Magnetic moments of CoZn2WO6 (R3)

The starting structure is Materials Project mp-1272744.

Method
VASP relaxed the atoms and the lattice in PBE+U, with PBE PAW potentials (O, Co, Zn, W_sv), a 520 eV cutoff, Gaussian smearing of 0.05 eV, U = 3.32 eV on Co d, U = 6.2 eV on W d and 5×5×5 k-points along the computed cell's own vectors. r2SCAN was run once at that geometry, with no U, from the same starting spins. The spins are collinear and spin–orbit coupling is left out, so no moment has an orbital part. An atom's moment is the part within a sphere round it, so the atoms' moments needn't add up to the cell's. In a test, such moments on V to Ni lay typically 0.2 to 0.4 μB from measured ordered moments. In a test, a search of spin orders like the one below ended with antiparallel spins for three in four known antiferromagnets, and with parallel ones for seven in eight ferromagnets.

Computing times, on virtual CPUs of a shared server
Method | k-points | Work | Runs | Total CPU time
PBE+U (VASP) | 5×5×5 | 1 cell of 20 atoms, relaxed | 8 | 4.6 h
r2SCAN (VASP) | 5×5×5 | 1 cell of 20 atoms, fixed geometry | 1 | 60 min
A total includes any relaxation, mostly from another method's geometry, and further runs for band edges, spin states, other properties or references, whose cells and meshes can differ.

The PBE+U formation energy is against the pure elements, each relaxed by the same method but with no U on Co or W. It includes the fitted corrections of Wang et al. (2021) that the Materials Project uses: −0.687 eV for each O, −1.638 eV for each Co and −4.438 eV for each W. In a test on known compounds, such values lay typically 0.05 eV per atom from measured enthalpies, and over 0.18 in one case of ten. It doesn't show whether the crystal is stable against other compounds.

Results
Net spin moment of the 20-atom cell: PBE+U gives 0.00 μB, r2SCAN gives 0.01 μB
Formation energy: PBE+U gives −1.828 eV/atom
Volume: PBE+U gives 11.18 Å³ per atom

In PBE+U the state given has antiparallel spins that cancel, and a gap at the computed k-points. Its spins started with sizes of 4 μB on Co. The cell was doubled to hold this order. The crystal was first relaxed from a start with parallel spins, and two other patterns of signs were then tried at that geometry. The lower lay 4 meV per atom of Co below the first state, so it was relaxed in its turn and is the one given. The first had parallel spins, with a net moment of 6.00 μB for this cell. So small a difference leaves the true order open. The relaxation kept the symmetry of the atoms and their starting spins. Any distortions of under 0.02 Å were then averaged out.

Structure
The crystal is trigonal (R3). Its 20-atom cell in extended XYZ format, in Å:
20
Lattice="2.6305 -4.5562 0 -5.2611 0 0 -2.6305 1.5187 -9.3258" pbc="T T T"
O -3.329 -0.135 -3.18
O -4.547 -1.445 -0.828
O -1.736 -3.215 -0.828
O -1.609 0.104 -0.828
O -1.083 -1.605 -3.18
O -3.479 -2.816 -3.18
O -0.699 -1.654 -7.843
O -1.916 -2.964 -5.491
O -1.736 -0.178 -5.491
O -4.239 -1.415 -5.491
O -3.714 -3.124 -7.843
O -3.479 0.222 -7.843
Co 0 -3.037 -2.099
Co -5.261 0 -6.762
Zn 0 -3.037 -6.115
Zn -2.631 -1.519 -7.869
Zn -2.631 -1.519 -1.452
Zn -5.261 0 -3.206
W 0 -3.037 -9.125
W -2.631 -1.519 -4.462

Spin moments in μB, in the same order of atoms:
PBE+U: 0.03 0.02 0.02 0.02 0.03 0.03 −0.03 −0.02 −0.02 −0.02 −0.03 −0.03 2.73 −2.73 0.00 0.00 0.00 0.00 0.01 −0.01
r2SCAN: −0.04 −0.02 −0.02 −0.02 −0.04 −0.04 0.04 0.02 0.02 0.02 0.04 0.04 −2.68 2.68 0.00 0.00 0.00 0.00 −0.01 0.01